Relaxed structures: Pt5CdAs

In Pt5CdAs, a fraction x of the As atoms was replaced by P. Every composition used one cell of 14 atoms with 2 of these sites, and the atoms and the lattice relaxed.

Pt5CdP (P4/mmm), relaxed in PBE (VASP):
{"group": "P4/mmm", "cell": {"a": 3.973, "c": 7.132}, "sites": [["Cd", "1c", 0.5, 0.5, 0], ["P", "1b", 0, 0, 0.5], ["Pt", "1a", 0, 0, 0], ["Pt", "4i", 0, 0.5, 0.2996]]}
